Relaxed structures: YZr2Ga

Films of YZr2Ga with (110) faces were cut to different thicknesses. Each has the bulk's composition, and bare surfaces. Indices refer to the conventional cell of the ordered crystal (Cmcm). The in-plane lattice was held at the bulk's, and all atoms relaxed.

YZr2Ga (Cmcm), relaxed in PBEsol:
{"group": "Cmcm", "cell": {"a": 4.264, "b": 20.511, "c": 4.151}, "sites": [["Ga", "4c", 0, 0.3413, 0.75], ["Y", "4c", 0, 0.1943, 0.75], ["Zr", "4c", 0, 0.0591, 0.25], ["Zr", "4c", 0, 0.4435, 0.25]]}

YZr2Ga (Cmcm), relaxed in r2SCAN+SOC:
{"group": "Cmcm", "cell": {"a": 4.31, "b": 20.72, "c": 4.245}, "sites": [["Ga", "4c", 0, 0.3417, 0.75], ["Y", "4c", 0, 0.1938, 0.75], ["Zr", "4c", 0, 0.0589, 0.25], ["Zr", "4c", 0, 0.4438, 0.25]]}

The (110) surface of YZr2Ga (Cmcm), 4.2 Å film, relaxed in r2SCAN:
8
Lattice="4.2426 0 0 0 10.579 0 0 0 16.681" pbc="T T F"
Zr 3.182 9.399 6.644
Y 1.061 6.711 7.142
Ga 1.061 3.671 7.901
Zr 3.182 1.572 7.972
Zr 1.061 9.884 8.709
Ga 3.182 7.784 8.779
Y 3.182 4.744 9.539
Zr 1.061 2.056 10.037

The (110) surface of YZr2Ga (Cmcm), 4.2 Å film, relaxed in PBEsol:
8
Lattice="4.1509 0 0 0 10.475 0 0 0 16.681" pbc="T T F"
Zr 3.113 9.284 6.717
Y 1.038 6.665 7.185
Ga 1.038 3.614 7.796
Zr 3.113 1.53 7.916
Zr 1.038 9.812 8.765
Ga 3.113 7.728 8.885
Y 3.113 4.678 9.496
Zr 1.038 2.059 9.964

The (110) surface of YZr2Ga (Cmcm), 4.2 Å film, relaxed in r2SCAN+SOC:
8
Lattice="4.2448 0 0 0 10.5816 0 0 0 16.681" pbc="T T F"
Zr 3.184 9.4 6.644
Y 1.061 6.713 7.144
Ga 1.061 3.671 7.9
Zr 3.184 1.571 7.972
Zr 1.061 9.887 8.709
Ga 3.184 7.787 8.781
Y 3.184 4.745 9.537
Zr 1.061 2.058 10.037

The (110) surface of YZr2Ga (Cmcm), 8.3 Å film, relaxed in r2SCAN:
16
Lattice="4.2426 0 0 0 10.579 0 0 0 20.8551" pbc="T T F"
Zr 3.182 9.368 6.598
Y 1.061 6.699 7.231
Zr 3.182 1.838 7.952
Ga 1.061 3.71 8.009
Zr 1.061 10.153 8.358
Ga 3.182 7.904 8.862
Y 3.182 4.885 9.803
Zr 1.061 2.011 10.304
Zr 3.182 10.32 10.551
Y 1.061 7.446 11.052
Ga 1.061 4.428 11.993
Zr 3.182 2.179 12.497
Ga 3.182 8.622 12.846
Zr 1.061 10.493 12.903
Y 3.182 5.632 13.624
Zr 1.061 2.963 14.257

The (110) surface of YZr2Ga (Cmcm), 8.3 Å film, relaxed in PBEsol:
16
Lattice="4.1509 0 0 0 10.475 0 0 0 20.8551" pbc="T T F"
Zr 3.113 9.273 6.63
Y 1.038 6.648 7.222
Zr 3.113 1.796 7.948
Ga 1.038 3.697 7.983
Zr 1.038 10.017 8.42
Ga 3.113 7.832 8.897
Y 3.113 4.844 9.787
Zr 1.038 1.994 10.26
Zr 3.113 10.216 10.595
Y 1.038 7.365 11.069
Ga 1.038 4.378 11.958
Zr 3.113 2.193 12.435
Ga 3.113 8.513 12.872
Zr 1.038 10.414 12.907
Y 3.113 5.562 13.633
Zr 1.038 2.937 14.225

The (110) surface of YZr2Ga (Cmcm), 8.3 Å film, relaxed in r2SCAN+SOC:
16
Lattice="4.2448 0 0 0 10.5816 0 0 0 20.8551" pbc="T T F"
Zr 3.184 9.37 6.597
Y 1.061 6.701 7.231
Zr 3.184 1.835 7.956
Ga 1.061 3.71 8.012
Zr 1.061 10.15 8.358
Ga 3.184 7.904 8.863
Y 3.184 4.884 9.803
Zr 1.061 2.012 10.305
Zr 3.184 10.323 10.55
Y 1.061 7.45 11.052
Ga 1.061 4.43 11.992
Zr 3.184 2.184 12.497
Ga 3.184 8.625 12.843
Zr 1.061 10.499 12.899
Y 3.184 5.634 13.624
Zr 1.061 2.965 14.258

The (110) surface of YZr2Ga (Cmcm), 12.5 Å film, relaxed in r2SCAN:
24
Lattice="4.2426 0 0 0 10.579 0 0 0 25.0293" pbc="T T F"
Zr 3.182 9.329 6.614
Y 1.061 6.709 7.208
Zr 3.182 1.8 7.911
Ga 1.061 3.733 7.896
Zr 1.061 10.072 8.363
Ga 3.182 7.867 8.906
Y 3.182 4.861 9.763
Zr 1.061 2.024 10.152
Zr 3.182 10.317 10.498
Y 1.061 7.519 11.188
Ga 1.061 4.505 11.979
Zr 3.182 2.45 12.311
Zr 1.061 0.179 12.718
Ga 3.182 8.702 13.05
Y 3.182 5.688 13.841
Zr 1.061 2.89 14.531
Zr 3.182 0.605 14.878
Y 1.061 8.346 15.266
Ga 1.061 5.34 16.123
Zr 3.182 3.136 16.666
Zr 1.061 0.828 17.118
Ga 3.182 9.475 17.133
Y 3.182 6.499 17.821
Zr 1.061 3.878 18.416

The (110) surface of YZr2Ga (Cmcm), 12.5 Å film, relaxed in PBEsol:
24
Lattice="4.1509 0 0 0 10.475 0 0 0 25.0293" pbc="T T F"
Zr 3.113 9.249 6.678
Y 1.038 6.657 7.213
Ga 1.038 3.708 7.919
Zr 3.113 1.761 7.972
Zr 1.038 9.946 8.451
Ga 3.113 7.789 8.956
Y 3.113 4.832 9.759
Zr 1.038 2.002 10.176
Zr 3.113 10.191 10.562
Y 1.038 7.43 11.212
Ga 1.038 4.471 11.948
Zr 3.113 2.438 12.291
Zr 1.038 0.164 12.738
Ga 3.113 8.607 13.081
Y 3.113 5.647 13.817
Zr 1.038 2.886 14.468
Zr 3.113 0.601 14.853
Y 1.038 8.245 15.27
Ga 1.038 5.289 16.073
Zr 3.113 3.132 16.578
Zr 1.038 0.842 17.058
Ga 3.113 9.369 17.11
Y 3.113 6.421 17.817
Zr 1.038 3.829 18.351

The (110) surface of YZr2Ga (Cmcm), 12.5 Å film, relaxed in r2SCAN+SOC:
24
Lattice="4.2448 0 0 0 10.5816 0 0 0 25.0293" pbc="T T F"
Zr 3.184 9.332 6.613
Y 1.061 6.713 7.209
Zr 3.184 1.8 7.911
Ga 1.061 3.735 7.899
Zr 1.061 10.075 8.363
Ga 3.184 7.87 8.908
Y 3.184 4.863 9.761
Zr 1.061 2.025 10.152
Zr 3.184 10.324 10.499
Y 1.061 7.523 11.188
Ga 1.061 4.507 11.977
Zr 3.184 2.451 12.311
Zr 1.061 0.178 12.719
Ga 3.184 8.704 13.052
Y 3.184 5.687 13.841
Zr 1.061 2.887 14.53
Zr 3.184 0.604 14.878
Y 1.061 8.348 15.269
Ga 1.061 5.341 16.121
Zr 3.184 3.136 16.666
Zr 1.061 0.829 17.118
Ga 3.184 9.476 17.131
Y 3.184 6.498 17.82
Zr 1.061 3.879 18.416
